Relaxed structures: LaSF

In LaSF, every La atom was replaced by Sc or Y. Each began in the structure of LaSF, and the atoms and the lattice relaxed within its symmetry.

LaSF (Pnma), relaxed in r2SCAN:
{"group": "Pnma", "cell": {"a": 6.941, "b": 4.221, "c": 9.304}, "sites": [["F", "4c", 0.0471, 0.75, 0.9054], ["La", "4c", 0.2313, 0.25, 0.9344], ["S", "4c", 0.1348, 0.25, 0.6308]]}

LaSF (Pnma), relaxed in r2SCAN+D3(BJ)+SOC:
{"group": "Pnma", "cell": {"a": 6.88, "b": 4.204, "c": 9.285}, "sites": [["F", "4c", 0.0452, 0.75, 0.9028], ["La", "4c", 0.2308, 0.25, 0.9326], ["S", "4c", 0.137, 0.25, 0.6297]]}

LaSF (Pnma), relaxed in HSE06:
{"group": "Pnma", "cell": {"a": 6.977, "b": 4.221, "c": 9.254}, "sites": [["F", "4c", 0.0498, 0.75, 0.908], ["La", "4c", 0.2324, 0.25, 0.9368], ["S", "4c", 0.1319, 0.25, 0.6319]]}

ScSF (Pnma), relaxed in r2SCAN:
{"group": "Pnma", "cell": {"a": 6.177, "b": 3.677, "c": 8.557}, "sites": [["F", "4c", 0.0567, 0.75, 0.9095], ["S", "4c", 0.1219, 0.25, 0.644], ["Sc", "4c", 0.234, 0.25, 0.9494]]}

ScSF (Pnma), relaxed in PBEsol:
{"group": "Pnma", "cell": {"a": 6.121, "b": 3.645, "c": 8.498}, "sites": [["F", "4c", 0.0556, 0.75, 0.907], ["S", "4c", 0.1234, 0.25, 0.6434], ["Sc", "4c", 0.234, 0.25, 0.948]]}

ScSF (Pnma), relaxed in r2SCAN+D3(BJ)+SOC:
{"group": "Pnma", "cell": {"a": 6.146, "b": 3.662, "c": 8.515}, "sites": [["F", "4c", 0.0554, 0.75, 0.9081], ["S", "4c", 0.1231, 0.25, 0.6438], ["Sc", "4c", 0.2337, 0.25, 0.9485]]}

ScSF (Pnma), relaxed in HSE06:
{"group": "Pnma", "cell": {"a": 6.187, "b": 3.682, "c": 8.538}, "sites": [["F", "4c", 0.0574, 0.75, 0.9105], ["S", "4c", 0.1209, 0.25, 0.6438], ["Sc", "4c", 0.2343, 0.25, 0.9507]]}

YSF (Pnma), relaxed in r2SCAN:
{"group": "Pnma", "cell": {"a": 6.601, "b": 3.947, "c": 8.868}, "sites": [["F", "4c", 0.0535, 0.75, 0.91], ["S", "4c", 0.1279, 0.25, 0.6405], ["Y", "4c", 0.2326, 0.25, 0.9437]]}

YSF (Pnma), relaxed in PBEsol:
{"group": "Pnma", "cell": {"a": 6.522, "b": 3.911, "c": 8.808}, "sites": [["F", "4c", 0.0524, 0.75, 0.9072], ["S", "4c", 0.1295, 0.25, 0.6393], ["Y", "4c", 0.2326, 0.25, 0.9422]]}

YSF (Pnma), relaxed in r2SCAN+D3(BJ)+SOC:
{"group": "Pnma", "cell": {"a": 6.563, "b": 3.93, "c": 8.845}, "sites": [["F", "4c", 0.0523, 0.75, 0.9084], ["S", "4c", 0.1292, 0.25, 0.6401], ["Y", "4c", 0.2325, 0.25, 0.9427]]}

YSF (Pnma), relaxed in HSE06:
{"group": "Pnma", "cell": {"a": 6.614, "b": 3.951, "c": 8.843}, "sites": [["F", "4c", 0.055, 0.75, 0.9114], ["S", "4c", 0.1261, 0.25, 0.6408], ["Y", "4c", 0.233, 0.25, 0.9451]]}

YSF (Pnma), held on the lattice of LaSF, relaxed in r2SCAN:
{"group": "Pnma", "cell": {"a": 6.941, "b": 4.221, "c": 9.304}, "sites": [["F", "4c", 0.0625, 0.75, 0.9279], ["S", "4c", 0.1159, 0.25, 0.6419], ["Y", "4c", 0.2325, 0.25, 0.9548]]}

YSF (Pnma), held on the lattice of LaSF, relaxed in PBEsol:
{"group": "Pnma", "cell": {"a": 6.835, "b": 4.179, "c": 9.209}, "sites": [["F", "4c", 0.0627, 0.75, 0.9251], ["S", "4c", 0.1173, 0.25, 0.6413], ["Y", "4c", 0.2328, 0.25, 0.9528]]}

YSF (Pnma), held on the lattice of LaSF, relaxed in r2SCAN+D3(BJ)+SOC:
{"group": "Pnma", "cell": {"a": 6.879, "b": 4.204, "c": 9.286}, "sites": [["F", "4c", 0.062, 0.75, 0.9258], ["S", "4c", 0.1175, 0.25, 0.642], ["Y", "4c", 0.2324, 0.25, 0.9529]]}

YSF (Pnma), held on the lattice of LaSF, relaxed in HSE06:
{"group": "Pnma", "cell": {"a": 6.979, "b": 4.221, "c": 9.254}, "sites": [["F", "4c", 0.0623, 0.75, 0.929], ["S", "4c", 0.1146, 0.25, 0.6411], ["Y", "4c", 0.2331, 0.25, 0.9573]]}
